Hexagonal Fe3MnSiO7 from first principles

The starting structure is that of Mn4SiO7 (P63), with the Mn on one of its sites replaced by Fe.

Method
VASP relaxed the atoms and the lattice in PBE+U, with PBE PAW potentials (O, Si, Mn_pv, Fe_pv), a 520 eV cutoff, Gaussian smearing of 0.05 eV, U = 3.9 eV on Mn d, U = 5.3 eV on Fe d and 3×3×5 k-points along the computed cell's own vectors. r2SCAN was run once at that geometry, with no U, from the same starting spins. The spins are collinear and spin–orbit coupling is left out, so no moment has an orbital part. An atom's moment is the part within a sphere round it, so the atoms' moments needn't add up to the cell's. In a test, such moments on V to Ni lay typically 0.2 to 0.4 μB from measured ordered moments. In a test, a search of spin orders like the one below ended with antiparallel spins for three in four known antiferromagnets, and with parallel ones for seven in eight ferromagnets.

Computing times, on virtual CPUs of a shared server
Method | k-points | Work | Runs | Total CPU time
PBE+U (VASP) | 3×3×5 | 1 cell of 24 atoms, relaxed | 7 | 9.4 h
r2SCAN (VASP) | 3×3×5 | 1 cell of 24 atoms, fixed geometry | 1 | 1.7 h
A total includes any relaxation, mostly from another method's geometry, and further runs for band edges, spin states, other properties or references, whose cells and meshes can differ.

The PBE+U formation energy is against the pure elements, each relaxed by the same method but with no U on Mn or Fe. It includes the fitted corrections of Wang et al. (2021) that the Materials Project uses: −0.687 eV for each O, −1.668 eV for each Mn and −2.256 eV for each Fe. In a test on known compounds, such values lay typically 0.05 eV per atom from measured enthalpies, and over 0.18 in one case of ten. It doesn't show whether the crystal is stable against other compounds.

Structure
The crystal is hexagonal (P63). Its 24-atom cell in fractional coordinates:
a, b, c = 7.986, 7.986, 4.894 Å; α, β, γ = 90°, 90°, 120°
O 0.6667 0.3333 0.2287
O 0.3333 0.6667 0.7287
O 0.1566 0.9495 0.7343
O 0.9495 0.7928 0.2343
O 0.2072 0.1566 0.2343
O 0.7928 0.8434 0.7343
O 0.0505 0.2072 0.7343
O 0.8434 0.0505 0.2343
O 0.3667 0.8702 0.2057
O 0.8702 0.5035 0.7057
O 0.4965 0.3667 0.7057
O 0.5035 0.6333 0.2057
O 0.6333 0.1298 0.7057
O 0.1298 0.4965 0.2057
Si 0.3333 0.6667 0.0627
Si 0.6667 0.3333 0.5627
Mn 0 0 0.4849
Mn 0 0 0.9849
Fe 0.7049 0.591 0.9986
Fe 0.409 0.114 0.9986
Fe 0.886 0.2951 0.9986
Fe 0.114 0.7049 0.4986
Fe 0.591 0.886 0.4986
Fe 0.2951 0.409 0.4986

Spin moments in μB, in the same order of atoms:
PBE+U: 0.04 −0.04 −0.01 0.01 0.01 −0.01 −0.01 0.01 −0.01 0.01 0.01 −0.01 0.01 −0.01 0.00 0.00 3.15 −3.15 3.74 3.74 3.74 −3.74 −3.74 −3.74
r2SCAN: 0.08 −0.08 −0.01 0.01 0.01 −0.01 −0.01 0.01 −0.01 0.01 0.01 −0.01 0.01 −0.01 0.00 0.00 3.02 −3.02 3.66 3.66 3.66 −3.66 −3.66 −3.66

Results
Property | Method and value
Net spin moment of the 24-atom cell | PBE+U gives 0.00 μB, r2SCAN gives 0.00 μB
Formation energy | PBE+U gives −2.048 eV/atom
Volume | PBE+U gives 11.26 Å³ per atom

In PBE+U the state given has antiparallel spins that cancel, and a gap at the computed k-points. Its spins started with sizes of 5 μB on Mn and 5 μB on Fe. The crystal was first relaxed from a start with parallel spins, and two other patterns of signs were then tried at that geometry. The lower lay 20 meV per atom of Fe or Mn below the first state, so it was relaxed in its turn and is the one given. The first had parallel spins, with a net moment of 30.00 μB for this cell. An order that wasn't tried may lie lower. The relaxation kept the symmetry of the atoms and their starting spins. Any distortions of under 0.02 Å were then averaged out.